Relaxed structures from a DFT study of Ga on Pb's site in PbTiO3 (P4mm)

They can include metastable forms and reference structures, such as a clean host or a free molecule. Learned potentials proposed many of the starting structures, and made any amorphous part.

A periodic cell (GaO36Pb11Ti12, charge -1), relaxed in r2SCAN:
60
Lattice="7.6846 -3.8423 4.4826 3.8423 7.6846 -4.4826 -3.8423 7.6846 4.4826" pbc="T T T"
Ga 3.839 7.694 -4.212
O 3.845 5.752 -2.783
Ti 5.757 5.778 -2.356
O 2.008 2.001 -0.587
O 1.927 5.761 -0.598
O 5.781 5.776 -0.595
O 1.932 9.612 -0.598
Pb -0.004 3.811 0.09
Pb 3.837 3.833 0.073
Pb 7.721 3.849 0.098
Pb -0.011 7.688 0.091
Pb 3.85 7.695 0.1
Pb 7.691 7.689 0.091
Pb 3.845 11.537 0.091
Pb -0.001 11.564 0.096
O 1.928 0.001 1.693
O 5.748 -0.001 1.67
O 0.001 1.922 1.687
O 3.845 1.928 1.662
O 7.681 1.91 1.672
O 1.921 3.845 1.659
O 5.77 3.844 1.668
O 9.596 3.843 1.695
O -0.001 5.757 1.651
O 3.841 5.766 1.667
O 7.684 5.769 1.674
O 1.912 7.685 1.662
O 5.755 7.687 1.671
O 0 9.61 1.657
O 3.841 9.594 1.676
O 1.924 11.526 1.677
Ti 1.915 1.912 2.115
Ti 5.76 1.922 2.116
Ti 9.619 1.932 2.123
Ti 1.918 5.756 2.109
Ti 5.765 5.762 2.116
Ti 9.62 5.758 2.124
Ti 1.92 9.61 2.118
Ti 5.765 9.607 2.158
O 5.69 -1.843 3.905
O 1.933 1.931 3.876
O 5.756 1.927 3.875
O -1.829 5.688 3.898
O 1.915 5.745 3.868
O 5.762 5.761 3.874
O 5.692 9.527 3.906
O 1.92 9.607 3.877
Pb 3.835 3.842 4.622
Pb -0.031 7.677 4.577
Pb 3.85 7.688 4.578
O 5.759 7.682 6.149
O 5.762 0.004 6.152
O 3.844 1.908 6.186
O 1.906 3.841 6.186
O 5.779 3.843 6.168
O 0.004 5.758 6.152
O 3.841 5.772 6.177
Ti 5.766 1.919 6.633
Ti 1.917 5.767 6.639
Ti 5.765 5.767 6.63

A periodic cell (GaO36Pb11Ti12, atomic moments summing to 0.7 μB), relaxed in r2SCAN:
60
Lattice="7.6846 -3.8423 4.4826 3.8423 7.6846 -4.4826 -3.8423 7.6846 4.4826" pbc="T T T"
Ga 3.838 7.685 -3.73
O 3.845 5.836 -2.858
Ti 5.799 5.742 -2.368
O 1.989 1.975 -0.576
O 1.921 5.755 -0.613
O 5.781 5.766 -0.611
O 1.925 9.617 -0.609
Pb -0.017 3.808 0.063
Pb 3.852 3.845 0.059
Pb 7.739 3.842 0.063
Pb -0.019 7.685 0.086
Pb 3.851 7.698 0.105
Pb 7.683 7.702 0.082
Pb 3.857 11.529 0.083
Pb -0.011 11.57 0.066
O 1.845 0.001 1.625
O -0.002 1.846 1.623
O 9.678 3.845 1.626
O 5.769 0.004 1.666
O 3.835 1.9 1.668
O 7.693 1.938 1.676
O 1.896 3.836 1.666
O 5.754 3.838 1.656
O 7.69 5.737 1.68
O -0.005 5.763 1.658
O 3.832 5.756 1.658
O 1.918 7.686 1.664
O 5.759 7.682 1.668
O 0 9.603 1.66
O 3.84 9.606 1.67
O 1.898 11.537 1.683
Ti 5.762 1.92 2.112
Ti 9.583 1.894 2.114
Ti 1.948 1.951 2.102
Ti 1.907 5.766 2.11
Ti 5.75 5.755 2.112
Ti 9.578 5.796 2.118
Ti 1.915 9.602 2.121
Ti 5.773 9.615 2.163
O 5.718 -1.858 3.908
O 1.933 1.93 3.859
O 5.759 1.921 3.869
O -1.852 5.714 3.907
O 1.915 5.761 3.868
O 5.753 5.758 3.869
O 1.919 9.601 3.879
O 5.714 9.551 3.907
Pb -0.032 7.672 4.546
Pb 3.844 3.846 4.614
Pb 3.837 7.665 4.554
O 5.781 -0.002 6.164
O 3.846 1.904 6.177
O 1.907 3.849 6.176
O 5.775 3.844 6.172
O 0.001 5.784 6.164
O 3.851 5.78 6.175
O 5.786 7.691 6.161
Ti 5.764 1.935 6.645
Ti 1.942 5.768 6.646
Ti 5.769 5.754 6.644

A periodic cell (GaO36Pb11Ti12, charge +1), relaxed in r2SCAN:
60
Lattice="7.6846 -3.8423 4.4826 3.8423 7.6846 -4.4826 -3.8423 7.6846 4.4826" pbc="T T T"
Ga 3.637 7.469 -3.629
O 3.812 5.759 -2.709
Ti 5.817 5.735 -2.376
O 1.999 1.982 -0.606
O 5.863 5.825 -0.617
O 2.017 9.689 -0.613
O 1.867 5.665 -0.477
Pb 7.678 7.707 0.041
Pb 3.865 11.526 0.03
Pb 3.866 3.83 0.053
Pb 7.711 3.877 0.111
Pb 0.032 7.709 0.103
Pb 0.047 11.545 0.11
Pb 3.951 7.783 0.202
O 1.707 -0.09 1.375
O -0.083 1.689 1.395
O 5.786 -0.014 1.618
O 3.802 1.824 1.634
O 7.696 1.901 1.688
O 1.831 3.783 1.664
O 5.75 3.835 1.672
O 3.861 5.738 1.686
O 7.697 5.717 1.705
O 0 5.775 1.652
O 1.945 7.706 1.69
O 0.034 9.618 1.657
O 1.923 11.54 1.69
O 9.615 3.784 1.779
O 5.817 7.747 1.841
O 3.935 9.649 1.841
Ti 1.908 1.886 1.958
Ti 5.754 1.92 2.085
Ti 1.926 5.754 2.06
Ti 9.58 5.795 2.112
Ti 5.763 5.803 2.157
Ti 1.985 9.606 2.168
Ti 9.536 1.836 2.255
Ti 5.966 9.802 2.253
O 1.834 1.775 3.706
O 5.666 -1.928 3.837
O 5.755 1.908 3.84
O -1.889 5.639 3.839
O 1.955 5.788 3.824
O 5.75 5.715 3.912
O 1.897 9.603 3.92
O 6.444 10.279 3.941
Pb -0.043 7.655 4.449
Pb 7.648 -0.068 4.476
Pb 3.904 3.878 4.494
Pb 3.798 7.63 4.568
O 3.873 1.928 6.046
O 1.947 3.862 6.041
O 5.805 -0.033 6.115
O -0.005 5.803 6.103
O 3.859 5.774 6.127
O 5.78 3.843 6.158
O 5.768 7.691 6.152
Ti 5.802 1.918 6.58
Ti 1.929 5.779 6.58
Ti 5.792 5.756 6.61

A periodic cell (GaO69Pb22Ti23, charge -1), relaxed in r2SCAN:
115
Lattice="-11.5269 3.8423 0 0 -11.5269 4.4826 -3.8423 7.6846 8.9651" pbc="T T T"
Ga -11.53 3.85 0.297
O -3.84 -1.929 1.696
O -9.598 -0.003 1.698
O -5.753 0.001 1.695
O -1.924 -0.001 1.716
O -11.524 1.914 1.72
O -7.679 1.916 1.698
O -3.842 1.928 1.696
O -9.599 3.842 1.717
Ti -9.605 -1.918 2.144
Ti -5.755 -1.915 2.142
Ti -1.907 -1.912 2.146
Ti -9.612 1.931 2.148
Ti -5.76 1.923 2.142
Ti -1.91 1.913 2.146
O -5.771 -5.757 3.899
O -1.917 -5.764 3.901
O -9.532 -5.693 3.922
O -9.606 -1.922 3.902
O -5.75 -1.912 3.901
O -1.918 -1.92 3.909
O -9.605 1.921 3.911
O -5.76 1.918 3.903
O -1.914 1.916 3.909
O -9.608 5.759 3.908
Pb -7.73 -7.686 4.606
Pb -3.844 -7.69 4.591
Pb -11.529 -3.887 4.601
Pb -7.691 -3.846 4.589
Pb -3.841 -3.841 4.596
Pb -11.527 -0.004 4.591
Pb -7.682 0.001 4.594
Pb -3.835 0.005 4.59
Pb -11.524 3.845 4.594
Pb -7.681 3.847 4.59
Pb -3.838 3.854 4.598
O -5.766 -7.683 6.178
O -1.923 -7.682 6.179
O -11.526 -5.761 6.194
O -7.681 -5.754 6.181
O -3.84 -5.758 6.17
O -9.602 -3.839 6.177
O -5.757 -3.839 6.173
O -1.919 -3.841 6.167
O -11.526 -1.921 6.172
O -7.683 -1.913 6.175
O -3.838 -1.919 6.168
O -9.605 0 6.165
O -5.758 0.001 6.17
O -11.526 1.921 6.171
O -7.683 1.918 6.171
O -3.837 1.925 6.171
O -13.445 3.843 6.174
O -9.602 3.839 6.171
O -5.762 3.84 6.165
O -11.522 5.764 6.174
O -7.683 5.759 6.165
O -13.442 7.682 6.167
Ti -9.613 -5.772 6.629
Ti -5.762 -5.763 6.621
Ti -1.919 -5.766 6.622
Ti -9.607 -1.924 6.623
Ti -5.761 -1.921 6.622
Ti -1.919 -1.921 6.627
Ti -9.605 1.919 6.625
Ti -5.759 1.924 6.625
Ti -13.444 5.767 6.629
Ti -9.598 5.761 6.628
Ti -5.758 5.763 6.657
O -5.76 -5.763 8.381
O -13.447 -1.921 8.381
O -9.606 -1.924 8.381
O -5.759 -1.922 8.379
O -13.448 1.918 8.383
O -9.61 1.914 8.38
O -5.762 1.923 8.381
O -5.833 5.688 8.403
O -13.443 5.766 8.385
O -9.593 5.755 8.383
O -13.368 9.534 8.403
Pb -11.525 -3.842 9.075
Pb -7.674 -3.844 9.079
Pb -3.842 -3.842 9.124
Pb -11.537 -0.002 9.082
Pb -7.683 -0.003 9.082
Pb -3.841 -0.001 9.084
Pb -11.527 3.842 9.084
Pb -7.675 3.848 9.074
Pb -3.839 3.89 9.087
Pb -11.522 7.692 9.076
Pb -7.635 7.687 9.087
O -11.523 -1.924 10.649
O -7.684 -1.917 10.649
O -5.763 0 10.649
O -11.526 1.924 10.649
O -13.445 3.843 10.649
O -3.839 -5.78 10.674
O -9.599 -3.845 10.654
O -5.779 -3.844 10.674
O -3.841 -1.905 10.673
O -13.429 0 10.672
O -9.609 0 10.655
O -7.685 1.914 10.66
O -3.84 1.919 10.657
O -9.607 3.843 10.659
O -5.764 3.838 10.662
O -11.523 5.759 10.661
Ti -13.445 -1.921 11.14
Ti -9.604 -1.922 11.11
Ti -5.761 -1.922 11.14
Ti -13.449 1.921 11.142
Ti -9.607 1.924 11.108
Ti -5.76 1.922 11.108
O -9.606 -1.923 12.865
O -5.834 -1.852 12.886

A periodic cell (GaO69Pb22Ti23, charge +1), relaxed in r2SCAN:
115
Lattice="-11.5269 3.8423 0 0 -11.5269 4.4826 -3.8423 7.6846 8.9651" pbc="T T T"
Ga -11.521 3.848 1.234
O -1.834 0.006 1.627
O -11.524 2.007 1.626
O -9.681 3.845 1.629
O -3.847 -1.883 1.683
O -9.631 -0.003 1.684
O -5.776 0.013 1.673
O -3.834 1.894 1.686
O -7.678 1.956 1.681
Ti -1.996 -1.996 2.113
Ti -9.617 -1.945 2.133
Ti -5.787 -1.903 2.127
Ti -9.526 1.845 2.115
Ti -5.756 1.927 2.134
Ti -1.987 2.006 2.126
O -5.756 -5.769 3.897
O -1.904 -5.781 3.891
O -9.564 -5.728 3.941
O -9.611 -1.937 3.891
O -5.778 -1.918 3.886
O -1.945 -1.944 3.864
O -9.577 1.896 3.866
O -5.76 1.923 3.89
O -1.94 1.95 3.877
O -9.567 5.787 3.877
Pb -7.699 -7.676 4.53
Pb -3.858 -7.656 4.542
Pb -11.52 -3.859 4.535
Pb -7.655 -3.815 4.558
Pb -3.842 -3.838 4.588
Pb -11.515 -0.001 4.583
Pb -7.668 0.002 4.603
Pb -3.848 0.008 4.597
Pb -7.656 3.858 4.606
Pb -3.84 3.871 4.618
Pb -11.518 3.851 4.666
O -11.518 -5.841 6.12
O -5.738 -7.689 6.155
O -1.883 -7.677 6.171
O -7.668 -5.795 6.171
O -3.819 -5.768 6.16
O -9.624 -3.836 6.176
O -5.761 -3.85 6.162
O -1.912 -3.833 6.159
O -11.516 -1.91 6.16
O -7.687 -1.929 6.173
O -3.84 -1.922 6.165
O -9.599 0.009 6.176
O -5.76 -0.001 6.177
O -11.52 1.931 6.163
O -7.68 1.928 6.183
O -3.838 1.922 6.181
O -13.44 3.845 6.162
O -9.602 3.845 6.168
O -5.758 3.845 6.19
O -11.521 5.76 6.17
O -7.675 5.764 6.19
O -13.438 7.689 6.191
Ti -5.726 -5.771 6.618
Ti -9.516 -5.683 6.609
Ti -1.899 -5.736 6.62
Ti -9.606 -1.899 6.632
Ti -5.761 -1.926 6.627
Ti -1.924 -1.921 6.625
Ti -9.595 1.922 6.635
Ti -5.758 1.924 6.636
Ti -13.45 5.775 6.632
Ti -9.588 5.775 6.628
Ti -5.745 5.773 6.679
O -5.74 -5.768 8.373
O -13.436 -1.904 8.375
O -9.607 -1.913 8.389
O -5.752 -1.932 8.382
O -13.449 1.917 8.378
O -9.596 1.935 8.393
O -5.758 1.93 8.395
O -5.796 5.729 8.426
O -13.445 5.769 8.39
O -9.598 5.777 8.388
O -13.402 9.576 8.423
Pb -7.71 3.813 9.041
Pb -3.839 3.858 9.015
Pb -11.5 7.662 9.027
Pb -7.65 7.69 9.012
Pb -11.53 -3.817 9.091
Pb -7.654 -3.833 9.095
Pb -3.835 -3.842 9.115
Pb -11.534 0.003 9.094
Pb -7.673 -0.018 9.087
Pb -3.84 -0.025 9.077
Pb -11.542 3.82 9.085
O -3.84 1.914 10.641
O -11.537 5.772 10.645
O -3.834 -5.771 10.691
O -9.603 -3.84 10.665
O -5.767 -3.846 10.687
O -11.522 -1.917 10.669
O -7.676 -1.922 10.669
O -3.835 -1.914 10.684
O -13.431 0.002 10.687
O -9.594 0.007 10.662
O -5.759 -0.01 10.662
O -11.523 1.927 10.67
O -7.673 1.932 10.654
O -13.445 3.833 10.662
O -5.731 3.84 10.651
O -9.598 3.856 10.653
Ti -9.597 -1.914 11.108
Ti -9.6 1.93 11.101
Ti -5.751 1.896 11.098
Ti -13.448 -1.906 11.159
Ti -5.744 -1.935 11.155
Ti -13.453 1.908 11.159
O -9.6 -1.916 12.869
O -5.79 -1.887 12.902

A periodic cell (GaO69Pb22Ti23, atomic moments summing to 0.7 μB), relaxed in r2SCAN:
115
Lattice="-11.5269 3.8423 0 0 -11.5269 4.4826 -3.8423 7.6846 8.9651" pbc="T T T"
Ga -11.523 3.847 0.764
O -1.839 0.004 1.638
O -11.523 2.002 1.639
O -9.679 3.845 1.64
O -3.837 -1.891 1.692
O -9.625 0.005 1.693
O -5.768 0.01 1.681
O -7.686 1.946 1.692
O -3.831 1.902 1.692
Ti -9.612 -1.929 2.137
Ti -5.77 -1.905 2.135
Ti -1.943 -1.945 2.126
Ti -9.575 1.897 2.13
Ti -5.758 1.925 2.136
Ti -1.941 1.952 2.132
O -5.764 -5.76 3.898
O -1.909 -5.774 3.895
O -9.542 -5.707 3.927
O -9.608 -1.931 3.895
O -5.766 -1.911 3.892
O -1.921 -1.921 3.882
O -9.6 1.92 3.885
O -5.76 1.921 3.893
O -1.917 1.924 3.887
O -9.597 5.764 3.886
Pb -7.724 -7.684 4.562
Pb -3.848 -7.678 4.567
Pb -11.525 -3.885 4.562
Pb -7.676 -3.837 4.573
Pb -3.839 -3.839 4.59
Pb -11.52 -0.004 4.588
Pb -7.678 0.002 4.598
Pb -3.842 0.005 4.596
Pb -11.521 3.848 4.611
Pb -7.668 3.852 4.601
Pb -3.836 3.86 4.609
O -11.521 -5.839 6.125
O -5.747 -7.688 6.164
O -1.892 -7.686 6.175
O -7.68 -5.787 6.177
O -3.827 -5.766 6.162
O -9.621 -3.844 6.177
O -5.76 -3.848 6.164
O -1.915 -3.837 6.159
O -11.52 -1.914 6.162
O -7.685 -1.926 6.172
O -3.839 -1.922 6.163
O -9.601 0.006 6.169
O -5.76 0.001 6.171
O -11.522 1.924 6.167
O -7.681 1.924 6.173
O -3.837 1.923 6.174
O -13.444 3.846 6.169
O -9.6 3.846 6.169
O -5.76 3.846 6.174
O -11.521 5.765 6.173
O -7.677 5.763 6.174
O -13.441 7.689 6.177
Ti -5.745 -5.771 6.616
Ti -1.907 -5.753 6.617
Ti -9.573 -5.735 6.614
Ti -9.607 -1.912 6.623
Ti -5.76 -1.924 6.621
Ti -1.918 -1.918 6.62
Ti -9.601 1.926 6.627
Ti -5.758 1.927 6.628
Ti -13.444 5.771 6.628
Ti -9.595 5.769 6.627
Ti -5.751 5.772 6.666
O -5.748 -5.768 8.373
O -13.441 -1.913 8.373
O -9.605 -1.918 8.381
O -5.756 -1.93 8.377
O -13.448 1.917 8.376
O -9.602 1.927 8.384
O -5.762 1.932 8.385
O -5.817 5.71 8.411
O -13.443 5.773 8.386
O -9.592 5.768 8.385
O -13.384 9.554 8.409
Pb -3.84 3.888 9.046
Pb -7.632 7.689 9.044
Pb -11.528 -3.828 9.087
Pb -7.666 -3.84 9.089
Pb -3.838 -3.841 9.111
Pb -11.53 0.004 9.085
Pb -7.673 -0.006 9.084
Pb -3.839 -0.007 9.079
Pb -11.534 3.837 9.081
Pb -7.687 3.841 9.058
Pb -11.514 7.683 9.052
O -3.839 1.919 10.645
O -3.836 -5.774 10.678
O -9.601 -3.84 10.656
O -5.771 -3.842 10.675
O -11.522 -1.919 10.657
O -7.678 -1.919 10.657
O -3.836 -1.909 10.675
O -13.43 0.002 10.674
O -9.597 0.006 10.657
O -5.76 -0.003 10.654
O -11.522 1.929 10.657
O -7.675 1.931 10.656
O -13.445 3.839 10.654
O -5.737 3.848 10.659
O -9.6 3.854 10.656
O -11.532 5.773 10.653
Ti -13.447 -1.91 11.147
Ti -9.599 -1.916 11.107
Ti -5.749 -1.927 11.146
Ti -13.449 1.914 11.147
Ti -9.601 1.929 11.105
Ti -5.752 1.912 11.102
O -9.6 -1.918 12.866
O -5.814 -1.865 12.891

A periodic cell (GaO36Pb11Ti12, charge +1), relaxed in r2SCAN:
60
Lattice="7.6846 -3.8423 4.4826 3.8423 7.6846 -4.4826 -3.8423 7.6846 4.4826" pbc="T T T"
Ga 3.827 7.663 -3.296
O 3.828 5.821 -2.887
Ti 5.844 5.672 -2.411
O 5.786 5.71 -0.656
O 1.939 1.919 -0.584
O 1.875 5.717 -0.637
O 1.883 9.628 -0.638
Pb 7.751 3.815 0.004
Pb 3.882 3.861 -0.005
Pb 7.658 7.72 0.033
Pb 3.885 11.485 0.035
Pb -0.033 7.67 0.055
Pb 3.841 7.674 0.122
O 1.828 -0.022 1.583
O 5.777 -0.018 1.632
O -0.014 1.822 1.591
O 3.831 1.861 1.628
O 7.681 1.932 1.642
O 1.877 3.824 1.641
O 5.725 3.813 1.617
O 9.671 3.826 1.59
O 3.821 5.738 1.604
O 1.922 7.671 1.629
O 5.75 7.663 1.627
O 3.833 9.595 1.627
O 7.673 5.707 1.652
O -0.018 5.759 1.654
O -0.015 9.57 1.654
O 1.878 11.509 1.652
Ti 9.522 1.817 2.095
Ti 5.756 1.898 2.074
Ti 1.99 1.981 2.055
Ti 5.736 5.725 2.074
Ti 1.887 5.753 2.072
Ti 9.515 5.828 2.092
Ti 1.894 9.579 2.094
Ti 5.774 9.602 2.136
O 1.952 1.926 3.815
O 5.746 1.897 3.831
O 5.744 5.736 3.83
O 1.924 5.759 3.833
O 5.747 -1.903 3.876
O -1.894 5.717 3.897
O 1.913 9.58 3.85
O 5.74 9.568 3.875
Pb 7.646 -0.054 4.492
Pb -0.023 7.649 4.483
Pb 3.805 7.616 4.5
Pb 7.65 7.7 4.508
Pb 3.85 3.832 4.569
O 5.778 -0.013 6.142
O 3.839 1.877 6.142
O 1.902 3.829 6.141
O 0.005 5.772 6.137
O 3.852 5.762 6.139
O 5.754 3.822 6.152
O 5.778 7.661 6.153
Ti 5.755 1.926 6.634
Ti 1.955 5.748 6.612
Ti 5.76 5.72 6.635

A periodic cell (GaO36Pb11Ti12, charge +1), relaxed in r2SCAN:
60
Lattice="7.6846 -3.8423 4.4826 3.8423 7.6846 -4.4826 -3.8423 7.6846 4.4826" pbc="T T T"
Ga 3.88 7.005 -3.947
O 3.879 5.565 -2.694
Ti 5.851 5.704 -2.285
O 1.94 1.937 -0.564
O 2.005 9.547 -0.615
O 1.896 5.769 -0.531
O 5.885 5.767 -0.533
Pb -0.021 3.866 0.107
Pb 3.853 3.859 0.113
Pb 7.83 3.86 0.074
Pb 0.021 7.69 0.11
Pb 3.907 7.717 0.137
Pb 0.038 11.398 0.102
Pb 3.92 11.448 0.086
O 9.967 3.798 1.53
O 1.616 -0.049 1.558
O 5.858 0.017 1.62
O 3.822 1.814 1.671
O 7.769 2.008 1.677
O 0.008 2.107 1.7
O 5.748 3.828 1.661
O 1.993 3.869 1.694
O 7.779 5.632 1.659
O 3.902 5.802 1.698
O 1.956 7.701 1.7
O 0.041 9.613 1.727
O 2.026 11.515 1.698
O -0.026 5.773 1.817
O 5.911 7.728 1.768
O 3.94 9.593 1.755
Ti 1.87 1.925 2.066
Ti 5.783 1.936 2.082
Ti 1.933 5.78 2.135
Ti 5.824 5.764 2.094
Ti 9.695 5.774 2.103
Ti 5.924 9.68 2.132
Ti 9.597 1.858 2.202
Ti 1.981 9.595 2.185
O 1.859 1.906 3.832
O 5.817 1.919 3.84
O 5.776 -1.861 3.852
O 5.838 5.742 3.858
O 2.011 5.817 3.896
O -2.392 6.087 3.889
O 1.943 9.574 3.937
O 6.315 9.925 3.878
Pb 3.893 3.915 4.45
Pb 3.926 -0.007 4.537
Pb -0.033 7.719 4.543
Pb 3.839 7.645 4.555
O 3.871 2.011 5.961
O 1.906 3.876 6.081
O 5.791 3.871 6.102
O 3.874 5.756 6.11
O 5.686 0.056 6.245
O -0.004 5.87 6.159
O 5.749 7.678 6.176
Ti 5.694 2.014 6.629
Ti 1.973 5.791 6.583
Ti 5.772 5.766 6.655

A periodic cell (GaO36Pb11Ti12, charge +1), relaxed in HSE06:
60
Lattice="7.6846 -3.8423 4.4826 3.8423 7.6846 -4.4826 -3.8423 7.6846 4.4826" pbc="T T T"
Ga 3.839 7.684 -3.194
O 3.84 5.842 -2.851
Ti 5.856 5.686 -2.381
O 1.881 5.724 -0.65
O 5.806 5.724 -0.663
O 1.886 9.651 -0.652
O 1.963 1.946 -0.6
Pb -0.029 3.822 0.067
Pb 7.737 3.837 0.059
Pb 3.878 3.872 0.058
Pb -0.026 7.688 0.115
Pb 7.663 7.732 0.092
Pb 3.885 11.506 0.097
Pb -0.021 11.553 0.073
Pb 3.854 7.705 0.186
O 1.839 -0.002 1.626
O -0.002 1.841 1.63
O 3.841 1.892 1.646
O 5.744 3.834 1.634
O 9.683 3.844 1.629
O 3.83 5.762 1.629
O 1.929 7.688 1.649
O 5.756 7.68 1.649
O 3.84 9.608 1.65
O 5.779 0.005 1.651
O 7.688 1.947 1.661
O 1.894 3.844 1.658
O 7.682 5.733 1.668
O -0.005 5.772 1.666
O -0.002 9.596 1.667
O 1.895 11.529 1.666
Ti 9.524 1.834 2.119
Ti 5.763 1.918 2.107
Ti 2.004 2.006 2.088
Ti 5.743 5.743 2.107
Ti 1.897 5.772 2.104
Ti 9.52 5.849 2.117
Ti 1.905 9.598 2.117
Ti 5.782 9.623 2.163
O 5.76 1.915 3.824
O 1.968 1.958 3.808
O 1.928 5.78 3.824
O 5.748 5.758 3.823
O 1.92 9.597 3.836
O 5.746 -1.877 3.872
O -1.88 5.738 3.881
O 5.74 9.576 3.867
Pb -0.011 7.669 4.543
Pb 3.854 3.848 4.636
Pb 3.813 7.636 4.562
O 5.782 0.004 6.156
O 3.847 1.902 6.169
O 5.769 3.842 6.175
O 1.912 3.852 6.167
O 0.009 5.789 6.151
O 3.855 5.782 6.17
O 5.789 7.683 6.162
Ti 1.959 5.77 6.649
Ti 5.763 1.946 6.657
Ti 5.769 5.74 6.659

A periodic cell (GaO36Pb11Ti12, net moment 1 μB), relaxed in HSE06:
60
Lattice="7.6846 -3.8423 4.4826 3.8423 7.6846 -4.4826 -3.8423 7.6846 4.4826" pbc="T T T"
Ga 3.841 7.684 -3.719
O 3.842 5.843 -2.851
Ti 5.799 5.738 -2.364
O 1.99 1.974 -0.614
O 1.922 5.753 -0.645
O 5.778 5.765 -0.645
O 1.927 9.619 -0.646
Pb -0.013 3.804 0.094
Pb 3.853 3.842 0.096
Pb 7.739 3.841 0.098
Pb -0.018 7.692 0.127
Pb 7.681 7.708 0.12
Pb 3.864 11.527 0.123
Pb -0.008 11.567 0.105
Pb 3.847 7.704 0.154
O 1.84 0 1.632
O -0.001 1.839 1.628
O 5.752 3.837 1.65
O 9.687 3.841 1.629
O 5.768 0.006 1.662
O 3.834 1.898 1.664
O 7.693 1.943 1.67
O 1.896 3.836 1.662
O 7.691 5.737 1.673
O -0.003 5.764 1.653
O 3.834 5.756 1.656
O 1.919 7.685 1.664
O 5.759 7.678 1.667
O 0 9.603 1.658
O 3.837 9.608 1.67
O 1.899 11.538 1.678
Ti 5.763 1.921 2.116
Ti 9.576 1.889 2.122
Ti 1.952 1.954 2.106
Ti 1.907 5.765 2.116
Ti 5.752 5.75 2.12
Ti 9.576 5.796 2.121
Ti 1.912 9.602 2.124
Ti 5.772 9.615 2.163
O 1.933 1.93 3.824
O 5.76 1.92 3.834
O 1.916 5.761 3.834
O 5.75 5.759 3.836
O 1.918 9.603 3.842
O 5.715 -1.855 3.869
O -1.849 5.711 3.87
O 5.713 9.549 3.869
Pb -0.034 7.677 4.576
Pb 3.828 7.667 4.597
Pb 3.841 3.844 4.654
O 5.785 -0.006 6.157
O 3.847 1.902 6.177
O 5.775 3.842 6.17
O 1.908 3.851 6.178
O -0.004 5.789 6.159
O 3.851 5.781 6.174
O 5.787 7.692 6.153
Ti 5.767 1.933 6.648
Ti 1.94 5.772 6.646
Ti 5.772 5.755 6.647

A periodic cell (GaO36Pb11Ti12, charge -1), relaxed in HSE06:
60
Lattice="7.6846 -3.8423 4.4826 3.8423 7.6846 -4.4826 -3.8423 7.6846 4.4826" pbc="T T T"
Ga 3.841 7.694 -4.203
O 3.844 5.754 -2.782
Ti 5.756 5.78 -2.349
O 2.006 2 -0.62
O 1.926 5.757 -0.631
O 5.781 5.773 -0.628
O 1.93 9.612 -0.631
Pb -0.006 3.805 0.122
Pb 3.839 3.834 0.107
Pb 7.728 3.845 0.132
Pb -0.008 7.688 0.124
Pb 3.847 7.695 0.132
Pb 7.69 7.69 0.122
Pb 3.844 11.535 0.121
Pb 0.001 11.57 0.13
O -0.001 5.756 1.648
O 1.929 0.002 1.693
O 5.747 0.001 1.667
O 0.001 1.922 1.687
O 3.844 1.929 1.659
O 7.681 1.91 1.667
O 1.922 3.845 1.653
O 5.773 3.845 1.665
O 9.598 3.843 1.694
O 3.841 5.767 1.664
O 7.683 5.769 1.67
O 1.913 7.685 1.66
O 5.755 7.686 1.667
O 0.001 9.611 1.654
O 3.84 9.593 1.671
O 1.925 11.527 1.674
Ti 1.913 1.912 2.124
Ti 5.761 1.923 2.123
Ti 9.62 1.935 2.131
Ti 1.919 5.756 2.117
Ti 5.766 5.762 2.127
Ti 9.621 5.756 2.132
Ti 1.921 9.611 2.126
Ti 5.765 9.607 2.168
O 1.932 1.93 3.843
O 5.758 1.926 3.842
O 1.913 5.745 3.834
O 5.762 5.762 3.845
O 1.919 9.607 3.844
O 5.688 -1.845 3.871
O -1.831 5.688 3.864
O 5.693 9.527 3.874
Pb -0.037 7.678 4.61
Pb 3.845 7.688 4.61
Pb 3.834 3.842 4.662
O 5.763 0.002 6.146
O 0.002 5.758 6.146
O 5.76 7.684 6.143
O 3.842 1.908 6.181
O 1.905 3.842 6.181
O 5.782 3.844 6.164
O 3.841 5.773 6.175
Ti 5.766 1.918 6.641
Ti 1.917 5.768 6.646
Ti 5.765 5.769 6.639

A periodic cell (GaO36Pb11Ti12, charge +1), relaxed in DD-RSH-CAM:
60
Lattice="7.6846 -3.8423 4.4826 3.8423 7.6846 -4.4826 -3.8423 7.6846 4.4826" pbc="T T T"
Ga 3.839 7.684 -3.159
O 3.838 5.848 -2.839
Ti 5.855 5.685 -2.383
O 1.877 5.719 -0.664
O 5.809 5.719 -0.678
O 1.882 9.656 -0.666
O 1.964 1.947 -0.614
Pb -0.029 3.822 0.08
Pb 7.737 3.838 0.074
Pb 3.881 3.875 0.071
Pb -0.026 7.687 0.13
Pb 7.661 7.735 0.103
Pb 3.887 11.503 0.109
Pb -0.022 11.553 0.087
Pb 3.853 7.704 0.205
O 1.833 -0.003 1.638
O 5.778 0.003 1.647
O -0.002 1.835 1.641
O 3.841 1.895 1.644
O 5.746 3.835 1.633
O 9.689 3.844 1.643
O 3.833 5.766 1.629
O 1.93 7.689 1.649
O 5.755 7.682 1.647
O 3.841 9.606 1.649
O 7.688 1.944 1.659
O 1.897 3.844 1.657
O 7.684 5.738 1.666
O -0.005 5.772 1.665
O -0.002 9.596 1.667
O 1.898 11.529 1.665
Ti 9.523 1.834 2.117
Ti 5.763 1.918 2.101
Ti 2.005 2.006 2.085
Ti 5.747 5.743 2.104
Ti 1.899 5.771 2.099
Ti 9.52 5.849 2.115
Ti 1.904 9.599 2.114
Ti 5.782 9.623 2.162
O 5.76 1.914 3.806
O 1.971 1.961 3.791
O 1.927 5.78 3.807
O 5.75 5.758 3.807
O 1.919 9.598 3.821
O 5.745 -1.876 3.857
O -1.879 5.737 3.866
O 5.74 9.577 3.855
Pb 3.81 7.633 4.575
Pb -0.013 7.669 4.556
Pb 3.856 3.848 4.652
O 0.007 5.785 6.148
O 5.78 0.003 6.154
O 3.846 1.905 6.169
O 5.769 3.842 6.178
O 1.913 3.85 6.168
O 3.853 5.78 6.171
O 5.786 7.683 6.161
Ti 1.954 5.77 6.645
Ti 5.764 1.944 6.654
Ti 5.768 5.743 6.657
